Trigonal V2CGe from first principles

This crystal was modelled from V2CSn (C2/m) by replacing Sn by Ge.

Method
The geometry is from r2SCAN (500 eV cutoff) under symmetry constraints. Values from the hybrid HSE06 follow a separate relaxation.

Computing times, on virtual CPUs of a shared AMD EPYC server
Method | k-points | One run
r2SCAN | 13×13×13 | 38 s on 1 CPU
r2SCAN+SOC | 13×13×13 | 81 s on 1 CPU
HSE06 | 11×11×11 | 24 s on 6 CPUs
One run is the wall time to compute the 4-atom cell from scratch, at fixed geometry with those k-points, plus any analysis of its bands, orbitals and charges, which differs between methods.

The formation energy's elemental references include diamond-cubic C. The plasma energy is the unscreened one, from the bands' slopes on the Fermi surface, which was sampled on a fine grid of its own, and not on the k-mesh. It is not the plasmon's energy, which is shifted by transitions between bands. Among metals that have been measured, Drude fits to optical data mostly come within 10% of such values for simple and noble metals. They are up to about 40% lower for transition metals and their compounds, and lower still for strongly correlated ones. The mean over directions is a root mean square. The product ρλ of resistivity and mean free path follows from the Fermi surface alone, which was sampled on a fine grid of its own, and not on the k-mesh. It assumes one mean free path λ for all electrons, and gives neither ρ nor λ by itself. The smaller it is, the less resistivity a thin film's or wire's surfaces add. As a guide to real films it is rough: among metals that have been measured, fits to resistivity against thickness match it for some, and are larger for most, at times tenfold. The mean over directions is a harmonic one. HSE06 tends to make a metal's bands too wide and its moments too large, so a GGA is often nearer to measurement.

Structure
Trigonal, R-3m (No. 166, hexagonal axes), with a = 2.965 Å, c = 18.936 Å
C 3b (0, 0, 1/2)
V 6c (0, 0, 0.2225)
Ge 3a (0, 0, 0)

Properties
Property | Method and value
Formation energy (eV/atom) | r2SCAN gives −0.471, HSE06 gives −0.487
Volume per atom (Å³) | r2SCAN gives 12.01, HSE06 gives 11.81
Drude plasma energy (mean over directions), in eV | r2SCAN gives 5.43
Resistivity times mean free path, ρλ (mean over directions), in 10⁻¹⁶ Ω m² | r2SCAN gives 7.04

It has no band gap in r2SCAN, and the states at the Fermi level are mainly V d. It has none in HSE06 either.

Experiment
A sample of this composition has been made, with a cell that fits P63/mmc (Rackl, 2020).

Stability
At 0 K, PBEsol in a DFT program finds it unstable against strain, though HSE06 finds no imaginary vibration at the zone centre.